Crystal record: In3As2S (P-3m1)

This crystal was modelled from Sc3As2S (P-3m1) by replacing Sc by In.

How was it computed?
The geometry is from PBEsol (our DFT code, 420 eV cutoff) under symmetry constraints. Values from the hybrid HSE06 (our DFT code) and the machine-learned potential SevenNet-l3i5 follow a separate relaxation.

Computing times, on virtual CPUs of a shared AMD EPYC server
Method | k-points | One run
PBEsol (our DFT code) | 12×12×4 | 38 s on 1 CPU
r2SCAN (our DFT code) | 12×12×4 | 45 s on 1 CPU
TM (VASP) | 12×12×4 | not given
HSE06 (our DFT code) | 10×10×3 | 96 s on 4 CPUs
RPA@r2SCAN (VASP) | n/a | not given
SevenNet-l3i5 | n/a | under 1 s on 1 CPU
One run is the wall time to compute the 6-atom cell from scratch, at fixed geometry with those k-points, plus any analysis of its bands, orbitals and charges, which differs between methods. The RPA's time for a cell covers about twenty starts of its program, on the primitive cell and several k-meshes, which count as one run.

The formation energy's elemental references include the S8 molecule. HSE06 tends to make a metal's bands too wide and its moments too large, so a GGA is often nearer to measurement. The density of states is a broadened average over interpolated bands, and can be 20% or more from the value at the Fermi level itself.

Where are the atoms?
The crystal is trigonal (P-3m1). Its primitive cell in JSON:
{"lattice_angstrom": [[-1.9919, 3.4501, 0.0], [-1.9919, -3.4501, 0.0], [0.0, 0.0, 9.6637]], "species": ["S", "In", "In", "In", "As", "As"], "fractional": [[0.0, 0.0, 0.5], [0.0, 0.0, 0.0], [0.3333, 0.6667, 0.3287], [0.6667, 0.3333, 0.6713], [0.3333, 0.6667, 0.8301], [0.6667, 0.3333, 0.1699]]}

What does the calculation predict?
Property | Method and value
Formation energy (eV/atom) | PBEsol gives −0.233, HSE06 gives −0.265, SevenNet-l3i5 gives −0.202
Volume per atom (Å³) | PBEsol gives 22.14, HSE06 gives 22.48, SevenNet-l3i5 gives 23.14
Bulk modulus (GPa) | HSE06 gives 72, SevenNet-l3i5 gives 54
Density of states at E_F (states/eV per atom) | PBEsol gives 0.27, HSE06 gives 0.15

It has no band gap in PBEsol, and the states at the Fermi level are mainly As p, In s and In p. It has none in HSE06 either.

What is known of its stability?
At 0 K, PBEsol finds no imaginary vibration at the zone centre, though SevenNet-l3i5 finds it unstable, with imaginary vibration in a supercell of 24 atoms (down to 39i cm⁻¹). The RPA's numerical error is about 5 meV per atom in a crystal with a clear gap and 15 in one without, or at times three times that, so it doesn't resolve smaller differences. In RPA@r2SCAN (VASP), at the PBEsol geometry and so with some strain energy, this crystal's formation energy from the elements is −0.314 eV/atom.